YCuTe2 (P-3m1)

YCuTe2 was modelled from YAgSe2 (P-3m1) by replacing Se by Te, then replacing Ag by Cu.

HSE06: hybrid DFT (our DFT code), gave the structure
r2SCAN: meta-GGA DFT (our DFT code), relaxed for itself
PET-MAD-S 1.6: machine-learned potential, relaxed for itself
SCAN: meta-GGA DFT (GPAW), relaxed for itself

Computing times, on virtual CPUs of a shared AMD EPYC server
Method | k-points | One run
HSE06 (our DFT code) | 8×8×4 | 68 s on 2 CPUs
r2SCAN (our DFT code) | 8×8×4 | 32 s on 1 CPU
SCAN (GPAW) | 8×8×4 | not given
B3PW91 (VASP) | 5×5×3 | not given
PET-MAD-S 1.6 | n/a | under 1 s on 1 CPU
One run is the wall time to compute the 4-atom cell from scratch, at fixed geometry with those k-points, plus any analysis of its bands, orbitals and charges, which differs between methods. Semilocal runs correct the energies, forces and stresses of B3PW91 (VASP) for a coarse k-mesh, and a single run's time leaves them out.

Spin-orbit coupling is left out of the properties listed below, though the crystal holds Te.

The crystal is trigonal (P-3m1). Its primitive cell in extended XYZ format, in Å:
4
Lattice="4.242 0 0 -2.121 3.6737 0 0 0 6.749" pbc="T T T"
Te 0 2.449 1.527
Te 2.121 1.225 5.222
Y 0 0 3.374
Cu 0 0 0

Property | HSE06 | r2SCAN | PET-MAD-S 1.6 | SCAN
Band gap (eV) | 0.95 | 0.45 | n/a | 0.35
Formation energy (eV/atom) | −1.064 | −0.978 | −0.992 | −0.917
Volume per atom (Å³) | 26.29 | 26.12 | 26.00 | 25.64
Harmonic-mean electron mass (m_e) | n/a | 0.405 | n/a | n/a
Harmonic-mean hole mass (m_e) | n/a | 0.26 | n/a | n/a
Highest TO phonon at Γ (cm⁻¹) | 193 | 188 | 181 | n/a

The hybrid B3PW91 in the program VASP disagrees on the band gap, giving 1.30 eV. Local-orbital PBEsol in the program CP2K disagrees on the band gap, giving 0.00 eV.

The measured band gap is 0.6 eV (quoted by Pöhls et al., 2018; one of 2 reports), while HSE06 gives 0.95 eV.

At 0 K, HSE06 finds no imaginary vibration at the zone centre, though r2SCAN finds a vibration that is very soft or unstable.